Relaxed structures: LiSnAs

In LiSnAs, every As atom was replaced by P or Bi. Each began in the structure of LiSnAs, and the atoms and the lattice relaxed within its symmetry.

LiSnAs (R-3m), relaxed in mBEEF (VASP):
{"group": "R-3m", "cell": {"a": 4.196, "c": 25.733}, "sites": [["As", "6c", 0, 0, 0.0974], ["Li", "6c", 0, 0, 0.1993], ["Sn", "6c", 0, 0, 0.3764]]}

LiSnP (R-3m), relaxed in PBEsol (Quantum ESPRESSO):
{"group": "R-3m", "cell": {"a": 4.071, "c": 25.307}, "sites": [["Li", "6c", 0, 0, 0.1984], ["P", "6c", 0, 0, 0.0971], ["Sn", "6c", 0, 0, 0.3774]]}

LiSnP (R-3m), relaxed in mBEEF (VASP):
{"group": "R-3m", "cell": {"a": 4.059, "c": 25.527}, "sites": [["Li", "6c", 0, 0, 0.1984], ["P", "6c", 0, 0, 0.0979], ["Sn", "6c", 0, 0, 0.3778]]}

LiSnBi (R-3m), relaxed in PBEsol (Quantum ESPRESSO):
{"group": "R-3m", "cell": {"a": 4.613, "c": 26.464}, "sites": [["Bi", "6c", 0, 0, 0.0929], ["Li", "6c", 0, 0, 0.2023], ["Sn", "6c", 0, 0, 0.369]]}

LiSnBi (R-3m), relaxed in mBEEF (VASP):
{"group": "R-3m", "cell": {"a": 4.589, "c": 26.688}, "sites": [["Bi", "6c", 0, 0, 0.0936], ["Li", "6c", 0, 0, 0.2009], ["Sn", "6c", 0, 0, 0.37]]}

LiSnP (R-3m), held on the lattice of LiSnAs, relaxed in r2SCAN (VASP):
{"group": "R-3m", "cell": {"a": 4.214, "c": 26.024}, "sites": [["Li", "6c", 0, 0, 0.199], ["P", "6c", 0, 0, 0.0974], ["Sn", "6c", 0, 0, 0.3795]]}

LiSnP (R-3m), held on the lattice of LiSnAs, relaxed in PBEsol (Quantum ESPRESSO):
{"group": "R-3m", "cell": {"a": 4.202, "c": 25.603}, "sites": [["Li", "6c", 0, 0, 0.1987], ["P", "6c", 0, 0, 0.0966], ["Sn", "6c", 0, 0, 0.3784]]}

LiSnP (R-3m), held on the lattice of LiSnAs, relaxed in mBEEF (VASP):
{"group": "R-3m", "cell": {"a": 4.188, "c": 25.763}, "sites": [["Li", "6c", 0, 0, 0.1984], ["P", "6c", 0, 0, 0.0986], ["Sn", "6c", 0, 0, 0.38]]}
